Relaxed structures: Mg3SSeTe

Films of Mg3SSeTe with (11-20) faces were cut to different thicknesses. Each has the bulk's composition, and bare surfaces. Indices refer to the conventional cell of the ordered crystal (P3m1). The in-plane lattice was held at the bulk's, and all atoms relaxed.

The (11-20) surface of Mg3SSeTe (P3m1), 4.2 Å film, relaxed in PBEsol (VASP):
12
Lattice="10.452 0 0 0 7.3378 0 0 0 15.1179" pbc="T T F"
Te 1.046 1.408 6.02
Se 8.02 4.102 6.426
S 4.535 6.235 6.637
Mg 3.386 0.856 7.313
Mg 10.213 3.37 7.411
Mg 6.768 6.044 7.39
Mg 6.768 2.375 7.728
Mg 10.213 7.039 7.707
Mg 3.386 4.524 7.805
S 4.535 2.566 8.481
Se 8.02 0.433 8.692
Te 1.046 5.077 9.098

The (11-20) surface of Mg3SSeTe (P3m1), 6.4 Å film, relaxed in PBEsol (VASP):
18
Lattice="10.452 0 0 0 7.3378 0 0 0 17.2359" pbc="T T F"
Te 0.928 1.142 6.111
Se 7.688 3.697 6.399
S 4.494 6.218 6.605
Mg 10.154 3.473 6.74
Mg 3.531 1.034 6.934
Mg 6.83 5.992 6.899
Mg 0.077 0.239 8.618
Se 7.926 0.197 8.618
S 4.45 2.56 8.618
Mg 6.939 2.614 8.618
Te 1.004 4.973 8.618
Mg 3.806 5.006 8.618
Mg 3.531 1.034 10.302
Mg 6.83 5.992 10.337
Mg 10.154 3.473 10.496
S 4.494 6.218 10.631
Se 7.688 3.697 10.837
Te 0.928 1.142 11.125

The (11-20) surface of Mg3SSeTe (P3m1), 8.5 Å film, relaxed in PBEsol (VASP):
24
Lattice="10.452 0 0 0 7.3378 0 0 0 19.3538" pbc="T T F"
Te 0.937 1.165 5.988
Se 7.72 3.716 6.364
S 4.467 6.207 6.659
Mg 10.163 3.428 6.833
Mg 6.785 5.94 7.031
Mg 3.421 0.961 7.141
Mg 10.401 0.145 8.35
Mg 6.936 2.566 8.492
Mg 3.788 4.929 8.575
Se 7.846 0.153 8.725
S 4.471 2.519 8.703
Te 1.001 4.959 8.684
Se 7.846 3.822 10.629
Te 1.001 1.29 10.67
S 4.471 6.188 10.651
Mg 3.788 1.26 10.779
Mg 6.936 6.235 10.861
Mg 10.401 3.814 11.004
Mg 3.421 4.63 12.212
Mg 6.785 2.271 12.323
Mg 10.163 7.097 12.52
S 4.467 2.538 12.695
Se 7.72 0.047 12.99
Te 0.937 4.834 13.366

The (11-20) surface of Mg3SSeTe (P3m1), 10.6 Å film, relaxed in PBEsol (VASP):
30
Lattice="10.452 0 0 0 7.3378 0 0 0 21.4718" pbc="T T F"
Te 0.931 1.109 5.976
Se 7.655 3.672 6.379
Mg 10.118 3.383 6.7
S 4.435 6.201 6.747
Mg 6.76 5.919 7.009
Mg 3.407 0.978 7.145
Mg 10.434 0.125 8.383
Te 0.98 4.913 8.515
Mg 6.918 2.559 8.553
Se 7.871 0.154 8.651
S 4.457 2.532 8.713
Mg 3.766 4.944 8.696
Te 1.018 1.222 10.736
Mg 3.821 1.27 10.736
Mg 10.31 3.74 10.736
Se 7.73 3.756 10.736
S 4.514 6.192 10.736
Mg 6.987 6.236 10.736
Se 7.871 0.154 12.821
S 4.457 2.532 12.759
Mg 3.766 4.944 12.776
Mg 6.918 2.559 12.919
Te 0.98 4.913 12.957
Mg 10.434 0.125 13.089
Mg 3.407 0.978 14.327
Mg 6.76 5.919 14.463
S 4.435 6.201 14.725
Mg 10.118 3.383 14.772
Se 7.655 3.672 15.093
Te 0.931 1.109 15.495
